Relaxed structures: AgCu2SbSe4

In AgCu2SbSe4, every Sb atom was replaced by As or Bi. Each began in the structure of AgCu2SbSe4, and the atoms and the lattice relaxed within its symmetry.

AgCu2SbSe4 (I-42m), relaxed in PBEsol (our DFT code):
{"group": "I-42m", "cell": {"a": 5.773, "c": 11.287}, "sites": [["Ag", "2a", 0, 0, 0], ["Cu", "4d", 0, 0.5, 0.25], ["Sb", "2b", 0, 0, 0.5], ["Se", "8i", 0.2495, 0.2495, 0.1418]]}

AgCu2SbSe4 (I-42m), relaxed in SG4 (VASP):
{"group": "I-42m", "cell": {"a": 5.784, "c": 11.227}, "sites": [["Ag", "2a", 0, 0, 0], ["Cu", "4d", 0, 0.5, 0.25], ["Sb", "2b", 0, 0, 0.5], ["Se", "8i", 0.2496, 0.2496, 0.6416]]}

AgCu2SbSe4 (I-42m), relaxed in r2SCAN+D4 (our DFT code):
{"group": "I-42m", "cell": {"a": 5.822, "c": 11.24}, "sites": [["Ag", "2a", 0, 0, 0], ["Cu", "4d", 0, 0.5, 0.25], ["Sb", "2b", 0, 0, 0.5], ["Se", "8i", 0.2454, 0.2454, 0.6407]]}

AgCu2SbSe4 (I-42m), relaxed in HSE06 (our DFT code):
{"group": "I-42m", "cell": {"a": 5.911, "c": 11.205}, "sites": [["Ag", "2a", 0, 0, 0], ["Cu", "4d", 0, 0.5, 0.25], ["Sb", "2b", 0, 0, 0.5], ["Se", "8i", 0.2403, 0.2403, 0.6377]]}

AgCu2SbSe4 (I-42m), relaxed in LDA (CP2K):
{"group": "I-42m", "cell": {"a": 5.734, "c": 11.268}, "sites": [["Ag", "2a", 0, 0, 0], ["Cu", "4d", 0, 0.5, 0.25], ["Sb", "2b", 0, 0, 0.5], ["Se", "8i", 0.2482, 0.2482, 0.1417]]}

AgCu2AsSe4 (I-42m), relaxed in PBEsol (our DFT code):
{"group": "I-42m", "cell": {"a": 5.725, "c": 10.843}, "sites": [["Ag", "2a", 0, 0, 0], ["As", "2b", 0, 0, 0.5], ["Cu", "4d", 0, 0.5, 0.25], ["Se", "8i", 0.2383, 0.2383, 0.6368]]}

AgCu2AsSe4 (I-42m), relaxed in SG4 (VASP):
{"group": "I-42m", "cell": {"a": 5.74, "c": 10.767}, "sites": [["Ag", "2a", 0, 0, 0], ["As", "2b", 0, 0, 0.5], ["Cu", "4d", 0, 0.5, 0.25], ["Se", "8i", 0.2372, 0.2372, 0.6367]]}

AgCu2AsSe4 (I-42m), relaxed in r2SCAN+D4 (our DFT code):
{"group": "I-42m", "cell": {"a": 5.781, "c": 10.742}, "sites": [["Ag", "2a", 0, 0, 0], ["As", "2b", 0, 0, 0.5], ["Cu", "4d", 0, 0.5, 0.25], ["Se", "8i", 0.2333, 0.2333, 0.636]]}

AgCu2AsSe4 (I-42m), relaxed in HSE06 (our DFT code):
{"group": "I-42m", "cell": {"a": 5.858, "c": 10.737}, "sites": [["Ag", "2a", 0, 0, 0], ["As", "2b", 0, 0, 0.5], ["Cu", "4d", 0, 0.5, 0.25], ["Se", "8i", 0.2282, 0.2282, 0.6332]]}

AgCu2AsSe4 (I-42m), relaxed in LDA (CP2K):
{"group": "I-42m", "cell": {"a": 5.682, "c": 10.848}, "sites": [["Ag", "2a", 0, 0, 0], ["As", "2b", 0, 0, 0.5], ["Cu", "4d", 0, 0.5, 0.25], ["Se", "8i", 0.2398, 0.2398, 0.6366]]}

AgCu2BiSe4 (I-42m), relaxed in PBEsol (our DFT code):
{"group": "I-42m", "cell": {"a": 5.768, "c": 11.653}, "sites": [["Ag", "2a", 0, 0, 0], ["Bi", "2b", 0, 0, 0.5], ["Cu", "4d", 0, 0.5, 0.25], ["Se", "8i", 0.2367, 0.2367, 0.1462]]}

AgCu2BiSe4 (I-42m), relaxed in SG4 (VASP):
{"group": "I-42m", "cell": {"a": 5.775, "c": 11.612}, "sites": [["Ag", "2a", 0, 0, 0], ["Bi", "2b", 0, 0, 0.5], ["Cu", "4d", 0, 0.5, 0.25], ["Se", "8i", 0.237, 0.237, 0.1461]]}

AgCu2BiSe4 (I-42m), relaxed in r2SCAN+D4 (our DFT code):
{"group": "I-42m", "cell": {"a": 5.805, "c": 11.681}, "sites": [["Ag", "2a", 0, 0, 0], ["Bi", "2b", 0, 0, 0.5], ["Cu", "4d", 0, 0.5, 0.25], ["Se", "8i", 0.24, 0.24, 0.1457]]}

AgCu2BiSe4 (I-42m), relaxed in HSE06 (our DFT code):
{"group": "I-42m", "cell": {"a": 5.924, "c": 11.465}, "sites": [["Ag", "2a", 0, 0, 0], ["Bi", "2b", 0, 0, 0.5], ["Cu", "4d", 0, 0.5, 0.25], ["Se", "8i", 0.25, 0.25, 0.1421]]}

AgCu2BiSe4 (I-42m), relaxed in LDA (CP2K):
{"group": "I-42m", "cell": {"a": 5.733, "c": 11.605}, "sites": [["Ag", "2a", 0, 0, 0], ["Bi", "2b", 0, 0, 0.5], ["Cu", "4d", 0, 0.5, 0.25], ["Se", "8i", 0.2365, 0.2365, 0.1458]]}

AgCu2AsSe4 (I-42m), held on the lattice of AgCu2SbSe4, relaxed in r2SCAN (our DFT code):
{"group": "I-42m", "cell": {"a": 5.849, "c": 11.296}, "sites": [["Ag", "2a", 0, 0, 0], ["As", "2b", 0, 0, 0.5], ["Cu", "4d", 0, 0.5, 0.25], ["Se", "8i", 0.2327, 0.2327, 0.6349]]}

AgCu2AsSe4 (I-42m), held on the lattice of AgCu2SbSe4, relaxed in PBEsol (our DFT code):
{"group": "I-42m", "cell": {"a": 5.773, "c": 11.287}, "sites": [["Ag", "2a", 0, 0, 0], ["As", "2b", 0, 0, 0.5], ["Cu", "4d", 0, 0.5, 0.25], ["Se", "8i", 0.2385, 0.2385, 0.6362]]}

AgCu2AsSe4 (I-42m), held on the lattice of AgCu2SbSe4, relaxed in SG4 (VASP):
{"group": "I-42m", "cell": {"a": 5.784, "c": 11.226}, "sites": [["Ag", "2a", 0, 0, 0], ["As", "2b", 0, 0, 0.5], ["Cu", "4d", 0, 0.5, 0.25], ["Se", "8i", 0.2372, 0.2372, 0.6359]]}

AgCu2AsSe4 (I-42m), held on the lattice of AgCu2SbSe4, relaxed in r2SCAN+D4 (our DFT code):
{"group": "I-42m", "cell": {"a": 5.822, "c": 11.24}, "sites": [["Ag", "2a", 0, 0, 0], ["As", "2b", 0, 0, 0.5], ["Cu", "4d", 0, 0.5, 0.25], ["Se", "8i", 0.2329, 0.2329, 0.635]]}

AgCu2AsSe4 (I-42m), held on the lattice of AgCu2SbSe4, relaxed in HSE06 (our DFT code):
{"group": "I-42m", "cell": {"a": 5.91, "c": 11.209}, "sites": [["Ag", "2a", 0, 0, 0], ["As", "2b", 0, 0, 0.5], ["Cu", "4d", 0, 0.5, 0.25], ["Se", "8i", 0.2266, 0.2266, 0.6313]]}

AgCu2AsSe4 (I-42m), held on the lattice of AgCu2SbSe4, relaxed in LDA (CP2K):
{"group": "I-42m", "cell": {"a": 5.734, "c": 11.268}, "sites": [["Ag", "2a", 0, 0, 0], ["As", "2b", 0, 0, 0.5], ["Cu", "4d", 0, 0.5, 0.25], ["Se", "8i", 0.2404, 0.2404, 0.6362]]}
